Computed properties of Cd3SiS2F6 (P-3m1)

This crystal was built from Hg3SiS2F6 (P-3m1) by replacing Hg by Cd.

How was it computed?
Structure relaxed by HSE06+D3 in the program VASP. Also run on that structure: GLLB-SC (GPAW). Relaxed separately: r2SCAN+D3(BJ) (VASP) and the machine-learned potential SevenNet-l3i5+D3(BJ).

Computing times, on virtual CPUs of a shared AMD EPYC server
Method | k-points | One run
HSE06+D3 (VASP) | 3×3×4 | not given
r2SCAN+D3(BJ) (VASP) | 4×4×6 | not given
GLLB-SC (GPAW) | 4×4×6 | 2.4 min on 2 CPUs
MS0 (VASP) | 4×4×6 | not given
DD-r2SCANH (VASP) | 2×2×3 | not given
HSE06+BSE (VASP) | 4×4×6 | not given
SevenNet-l3i5+D3(BJ) | n/a | under 1 s on 1 CPU
One run is the wall time to compute the 12-atom cell from scratch, at fixed geometry with those k-points, plus any analysis of its bands, orbitals and charges, which differs between methods. One run of DD-r2SCANH (VASP) leaves out the run for its permittivity. Semilocal runs correct the energies, forces and stresses of HSE06+D3 (VASP) for a coarse k-mesh, and a single run's time leaves them out. The time of a method with +BSE in its name includes its semilocal bands and screening, but not the run whose gap it borrows.

A machine-learned potential finds that this structure, once disturbed, distorts and gains at least 129 meV per atom. The formation energy's elemental references include the S8 molecule. HSE06+D3 (VASP): In tests on layered crystals, this functional mostly had a layer's own lattice within 1%, but put the layers 2 to 3% too far apart. The HSE06+D3 k-mesh is coarse, which can put its gap about 0.05 eV off.

Where are the atoms?
Trigonal, P-3m1 (No. 164), with a = 7.398 Å, c = 4.396 Å
F 6i (0.2184, 0.1092, 0.281)
Si 1b (0, 0, 1/2)
S 2d (2/3, 1/3, 0.241)
Cd 3e (0, 1/2, 0)

Si has 6 F at 1.70 Å.

What does the calculation predict?
Property | HSE06+D3 | r2SCAN+D3(BJ) | SevenNet-l3i5+D3(BJ) | GLLB-SC
Band gap (eV) | 4.11 | 3.10 | n/a | 5.09
Formation energy (eV/atom) | n/a | −2.163 | −1.983 | n/a
Volume per atom (Å³) | 17.37 | 16.17 | 16.87 | n/a
Harmonic-mean electron mass (m_e) | n/a | 0.414 | n/a | 0.503
Harmonic-mean hole mass (m_e) | n/a | 1.17 | n/a | 1.86

In HSE06+D3 the gap is indirect; the valence edge is mainly S p. Excitons were added by the Bethe-Salpeter equation (HSE06+BSE, in VASP), on PBEsol bands moved rigidly to the gap of HSE06+D3. The equation's k-mesh and limited bands can put its refractive index 5% off, or 10% near the absorption edge. HSE06's gap is often 1 to 3 eV too narrow in a wide-gap crystal, and about 1 eV in a thin film, which puts the excitons too low by as much, and an index up to 15% too high. In HSE06+BSE, the mean refractive index at 589 nm is 2.06.

What is known of its stability?
At 0 K, SevenNet-l3i5+D3(BJ) finds it unstable against strain.